Relaxed structures: SrSnO3

In SrSnO3, one Sn atom in 8 was replaced by Ni, Hf or Bi. All runs used one cell of 40 atoms, in which the atoms and the lattice relaxed.

Ni substituting for Sn in SrSnO3 (Pm-3m), 1 in 8, relaxed in PBE (Quantum ESPRESSO):
{"group": "Pm-3m", "cell": {"a": 8.149}, "sites": [["Ni", "1a", 0, 0, 0], ["O", "6e", 0, 0, 0.2391], ["O", "6f", 0.2485, 0.5, 0.5], ["O", "12h", 0, 0.2483, 0.5], ["Sn", "1b", 0.5, 0.5, 0.5], ["Sn", "3c", 0, 0.5, 0.5], ["Sn", "3d", 0, 0, 0.5], ["Sr", "8g", 0.2429, 0.2429, 0.2429]]}

Hf substituting for Sn in SrSnO3 (Pm-3m), 1 in 8, relaxed in PBE (Quantum ESPRESSO):
{"group": "Pm-3m", "cell": {"a": 8.227}, "sites": [["Hf", "1a", 0, 0, 0], ["O", "6e", 0, 0, 0.2511], ["O", "6f", 0.2504, 0.5, 0.5], ["O", "12h", 0, 0.2505, 0.5], ["Sn", "1b", 0.5, 0.5, 0.5], ["Sn", "3c", 0, 0.5, 0.5], ["Sn", "3d", 0, 0, 0.5], ["Sr", "8g", 0.2515, 0.2515, 0.2515]]}

Bi substituting for Sn in SrSnO3 (Pm-3m), 1 in 8, spin-polarized, relaxed in PBE (Quantum ESPRESSO):
{"group": "Pm-3m", "cell": {"a": 8.292}, "sites": [["Bi", "1a", 0, 0, 0], ["O", "6e", 0, 0, 0.2566], ["O", "6f", 0.251, 0.5, 0.5], ["O", "12h", 0, 0.2511, 0.5], ["Sn", "1b", 0.5, 0.5, 0.5], ["Sn", "3c", 0, 0.5, 0.5], ["Sn", "3d", 0, 0, 0.5], ["Sr", "8g", 0.254, 0.254, 0.254]]}
